PtFeBO4 (Pnma)

The starting structure is that of PbGaBO4 (Pnma), with Ga replaced by Fe, and Pb replaced by Pt.

VASP relaxed the atoms and the lattice in PBE+U, with PBE PAW potentials (B, O, Fe_pv, Pt), a 520 eV cutoff, Gaussian smearing of 0.05 eV, U = 5.3 eV on Fe d and 3×4×3 k-points along the computed cell's own vectors. r2SCAN was run once at that geometry, with no U, from the same starting spins. The spins are collinear and spin–orbit coupling is left out, so no moment has an orbital part. An atom's moment is the part within a sphere round it, so the atoms' moments needn't add up to the cell's. In a test, such moments on V to Ni lay typically 0.2 to 0.4 μB from measured ordered moments. In a test, a search of spin orders like the one below ended with antiparallel spins for three in four known antiferromagnets, and with parallel ones for seven in eight ferromagnets.

Computing times, on virtual CPUs of a shared Intel Xeon server
Method | k-points | Work | Runs | Total CPU time
PBE+U (VASP) | 3×4×3 | 1 cell of 28 atoms, relaxed | 6 | 3.5 h
r2SCAN (VASP) | 3×4×3 | 1 cell of 28 atoms, fixed geometry | 1 | 1.7 h
A total includes any relaxation, mostly from another method's geometry, and further runs for band edges, spin states, other properties or references, whose cells and meshes can differ.

The atoms moved far, or the cell changed much in shape, as it relaxed. So its bonds may not be those of the starting structure. The PBE+U formation energy is against the pure elements, each relaxed by the same method but with no U on Fe. It includes the fitted corrections of Wang et al. (2021) that the Materials Project uses: −0.687 eV for each O and −2.256 eV for each Fe. In a test on known compounds, such values lay typically 0.05 eV per atom from measured enthalpies, and over 0.18 in one case of ten. It doesn't show whether the crystal is stable against other compounds.

The crystal is orthorhombic (Pnma). Its 28-atom cell in JSON:
{"lattice_angstrom": [[7.1282, 0.0, 0.0], [0.0, 6.3019, 0.0], [0.0, 0.0, 8.386]], "species": ["B", "B", "B", "B", "O", "O", "O", "O", "O", "O", "O", "O", "O", "O", "O", "O", "O", "O", "O", "O", "Fe", "Fe", "Fe", "Fe", "Pt", "Pt", "Pt", "Pt"], "fractional": [[0.2234, 0.75, 0.2758], [0.7766, 0.25, 0.7242], [0.7234, 0.75, 0.2242], [0.2766, 0.25, 0.7758], [0.1643, 0.25, 0.9082], [0.8357, 0.75, 0.0918], [0.6643, 0.25, 0.5918], [0.3357, 0.75, 0.4082], [0.9203, 0.25, 0.1339], [0.0797, 0.75, 0.8661], [0.4203, 0.25, 0.3661], [0.5797, 0.75, 0.6339], [0.8373, 0.0649, 0.7972], [0.1627, 0.5649, 0.2028], [0.3373, 0.4351, 0.7028], [0.6627, 0.9351, 0.2972], [0.1627, 0.9351, 0.2028], [0.8373, 0.4351, 0.7972], [0.6627, 0.5649, 0.2972], [0.3373, 0.0649, 0.7028], [0.0, 0.0, 0.0], [0.0, 0.5, 0.0], [0.5, 0.5, 0.5], [0.5, 0.0, 0.5], [0.8245, 0.75, 0.7512], [0.1755, 0.25, 0.2488], [0.3245, 0.75, 0.7488], [0.6755, 0.25, 0.2512]]}

Spin moments in μB, in the same order of atoms:
PBE+U: 0.00 0.00 0.00 0.00 0.00 0.00 0.00 0.00 0.00 0.00 0.00 0.00 0.07 −0.07 0.07 −0.07 0.07 −0.07 0.07 −0.07 4.27 −4.27 4.27 −4.27 0.00 0.00 0.00 0.00
r2SCAN: 0.00 0.00 0.00 0.00 0.00 0.00 0.00 0.00 0.00 0.00 0.00 0.00 0.08 −0.08 0.08 −0.08 0.08 −0.08 0.08 −0.08 4.09 −4.09 4.09 −4.09 0.00 0.00 0.00 0.00

Property | Method and value
Net spin moment of the 28-atom cell | PBE+U gives 0.00 μB, r2SCAN gives 0.00 μB
Formation energy | PBE+U gives −1.713 eV/atom
Volume | PBE+U gives 13.45 Å³ per atom

In PBE+U the state given has antiparallel spins that cancel, and a gap at the computed k-points. Its spins started with sizes of 5 μB on Fe. The crystal was first relaxed from a start with parallel spins, and two other patterns of signs were then tried at that geometry. The lower lay 32 meV per atom of Fe below the first state, so it was relaxed in its turn and is the one given. The first had parallel spins, with a net moment of 20.00 μB for this cell. An order that wasn't tried may lie lower. The relaxation kept the symmetry of the atoms and their starting spins. Any distortions of under 0.02 Å were then averaged out.